Relaxed structures: CdSe

In CdSe, a fraction x of the Se atoms was replaced by S. Every composition used one cell of 8 atoms with 4 of these sites, and the atoms and the lattice relaxed.

CdSe (P42/mnm), relaxed in PBEsol (VASP):
{"group": "P4_2/mnm", "cell": {"a": 7.413, "c": 4.33}, "sites": [["Cd", "4f", 0.1776, 0.1776, 0], ["Se", "4g", 0.1828, 0.8172, 0]]}

CdSe (P42/mnm), relaxed in LDA (GPAW):
{"group": "P4_2/mnm", "cell": {"a": 7.294, "c": 4.271}, "sites": [["Cd", "4f", 0.1779, 0.1779, 0], ["Se", "4g", 0.183, 0.817, 0]]}

CdSe (P42/mnm), relaxed in GAM (VASP):
{"group": "P4_2/mnm", "cell": {"a": 7.678, "c": 4.484}, "sites": [["Cd", "4f", 0.1769, 0.1769, 0], ["Se", "4g", 0.1838, 0.8162, 0]]}

CdSe (P42/mnm), relaxed in B1WC (VASP):
{"group": "P4_2/mnm", "cell": {"a": 7.381, "c": 4.325}, "sites": [["Cd", "4f", 0.1774, 0.1774, 0], ["Se", "4g", 0.1836, 0.8164, 0]]}

Cd4Se3S (Amm2), relaxed in PBEsol (VASP):
{"group": "Amm2", "cell": {"a": 4.284, "b": 10.446, "c": 10.294}, "sites": [["Cd", "2b", 0.5, 0, 0.3141], ["Cd", "2b", 0.5, 0, 0.6761], ["Cd", "4d", 0, 0.1745, 0.0068], ["S", "2a", 0, 0, 0.1836], ["Se", "2a", 0, 0, 0.8188], ["Se", "4e", 0.5, 0.1834, 0.4969]]}

Cd4Se3S (Amm2), relaxed in HSE06 (VASP):
{"group": "Amm2", "cell": {"a": 4.321, "b": 10.538, "c": 10.392}, "sites": [["Cd", "2b", 0.5, 0, 0.3148], ["Cd", "2b", 0.5, 0, 0.6759], ["Cd", "4d", 0, 0.1742, 0.0064], ["S", "2a", 0, 0, 0.1838], ["Se", "2a", 0, 0, 0.8182], ["Se", "4e", 0.5, 0.1839, 0.4972]]}

Cd2SeS (Cmmm), relaxed in PBEsol (VASP):
{"group": "Cmmm", "cell": {"a": 10.103, "b": 10.417, "c": 4.238}, "sites": [["Cd", "4h", 0.1848, 0.5, 0.5], ["Cd", "4i", 0, 0.1715, 0], ["S", "4g", 0.1818, 0, 0], ["Se", "4j", 0, 0.3165, 0.5]]}

Cd2SeS (Cmmm), relaxed in LDA (GPAW):
{"group": "Cmmm", "cell": {"a": 9.935, "b": 10.256, "c": 4.181}, "sites": [["Cd", "4h", 0.1852, 0.5, 0.5], ["Cd", "4i", 0, 0.172, 0], ["S", "4g", 0.182, 0, 0], ["Se", "4j", 0, 0.3163, 0.5]]}

Cd2SeS (Cmmm), relaxed in GAM (VASP):
{"group": "Cmmm", "cell": {"a": 10.425, "b": 10.767, "c": 4.361}, "sites": [["Cd", "4h", 0.1873, 0.5, 0.5], ["Cd", "4i", 0, 0.1727, 0], ["S", "4g", 0.1803, 0, 0], ["Se", "4j", 0, 0.3172, 0.5]]}

Cd2SeS (Cmmm), relaxed in B1WC (VASP):
{"group": "Cmmm", "cell": {"a": 10.063, "b": 10.375, "c": 4.235}, "sites": [["Cd", "4h", 0.1845, 0.5, 0.5], ["Cd", "4i", 0, 0.1715, 0], ["S", "4g", 0.1826, 0, 0], ["Se", "4j", 0, 0.3157, 0.5]]}

Cd2SeS (Cmmm), relaxed in HSE06 (VASP):
{"group": "Cmmm", "cell": {"a": 10.201, "b": 10.508, "c": 4.276}, "sites": [["Cd", "4h", 0.1841, 0.5, 0.5], ["Cd", "4i", 0, 0.1713, 0], ["S", "4g", 0.1822, 0, 0], ["Se", "4j", 0, 0.3158, 0.5]]}

Cd4SeS3 (Amm2), relaxed in PBEsol (VASP):
{"group": "Amm2", "cell": {"a": 4.196, "b": 10.058, "c": 10.223}, "sites": [["Cd", "2a", 0, 0, 0.1798], ["Cd", "2a", 0, 0, 0.8299], ["Cd", "4e", 0.5, 0.1817, 0.4933], ["S", "2b", 0.5, 0, 0.3155], ["S", "4d", 0, 0.1825, 0.003], ["Se", "2b", 0.5, 0, 0.6821]]}

Cd4SeS3 (Amm2), relaxed in HSE06 (VASP):
{"group": "Amm2", "cell": {"a": 4.234, "b": 10.157, "c": 10.318}, "sites": [["Cd", "2a", 0, 0, 0.1793], ["Cd", "2a", 0, 0, 0.83], ["Cd", "4e", 0.5, 0.1812, 0.4937], ["S", "2b", 0.5, 0, 0.3152], ["S", "4d", 0, 0.1829, 0.0027], ["Se", "2b", 0.5, 0, 0.6828]]}

CdS (P42/mnm), relaxed in PBEsol (VASP):
{"group": "P4_2/mnm", "cell": {"a": 7.091, "c": 4.154}, "sites": [["Cd", "4f", 0.1786, 0.1786, 0], ["S", "4g", 0.1829, 0.8171, 0]]}

CdS (P42/mnm), relaxed in GAM (VASP):
{"group": "P4_2/mnm", "cell": {"a": 7.286, "c": 4.258}, "sites": [["Cd", "4f", 0.1792, 0.1792, 0], ["S", "4g", 0.183, 0.817, 0]]}
